Tetragonal NbWGe4 from first principles

This crystal was modelled from VWGe4 (P4/mmm; itself made from WMoSi4 by substitution) by replacing V by Nb.

Method
The DFT code relaxed the cell in PBEsol, with the DFT code's soft PAW datasets, plane waves to 420 eV, Gaussian smearing of 0.1 eV. A copy was also relaxed with the machine-learned potential MACE-MPA-0.

Computing times, on virtual CPUs of a shared Intel Xeon (Granite Rapids) server
Method | k-points | One run
PBEsol | 12×12×5 | 50 s on 1 CPU
r2SCAN | 12×12×5 | 90 s on 1 CPU
MACE-MPA-0 | n/a | under 1 s on 1 CPU
One run is the wall time to compute the 6-atom cell from scratch, at fixed geometry with those k-points, plus any analysis of its bands, orbitals and charges, which differs between methods.

The plasma energy is the unscreened one, from the bands' slopes on the Fermi surface, which was sampled on a fine grid of its own, and not on the k-mesh. It is not the plasmon's energy, which is shifted by transitions between bands. Among metals that have been measured, Drude fits to optical data mostly come within 10% of such values for simple and noble metals. They are up to about 40% lower for transition metals and their compounds, and lower still for strongly correlated ones. The mean over directions is a root mean square, and can be far from the value in any one direction: here the values in the basal plane and along c differ by a factor of up to 1.7. Spin-orbit coupling can matter with W: in tests on metals with 5d elements, it lowered the plasma energy by 5% typically and 17% at most. The resistivity is only the part that phonons cause in a perfect, ordered crystal, by the Boltzmann equation with harmonic phonons and no thermal expansion. In tests, half of 39 compounds measured 1.2 to 2 times PBEsol's, in part from their defects. A third measured more, carbides often several times as much, and a few somewhat less. Spin-orbit coupling is left out, and can matter with W: in tests with Ta, W, Re, Ir and Pt, leaving it out put the resistivity 4 to 36% low. The mean over directions is the inverse of the mean conductivity, and is near a polycrystal's value.

Structure
data_NbWGe4
_symmetry_space_group_name_H-M 'P4/mmm'
_symmetry_Int_Tables_number 123
_cell_length_a 3.33
_cell_length_b 3.33
_cell_length_c 8.327
_cell_angle_alpha 90
_cell_angle_beta 90
_cell_angle_gamma 90
loop_
_atom_site_label
_atom_site_fract_x
_atom_site_fract_y
_atom_site_fract_z
Nb1 0 0 0
Ge1 0.5 0.5 0.1658
Ge2 0 0 0.3385
W1 0.5 0.5 0.5

Properties
Property | PBEsol | MACE-MPA-0
Formation energy (eV/atom) | −0.214 | −0.117
Volume per atom (Å³) | 15.39 | 15.98
Resistivity from phonons at 300 K (mean over directions), in μΩ cm | 18.7 | n/a
Drude plasma energy (mean over directions), in eV | 3.92 | n/a

It has no band gap in PBEsol, and the states at the Fermi level are mainly W d and Nb d.

Stability
At 0 K, PBEsol finds no imaginary vibration in a supercell of 108 atoms.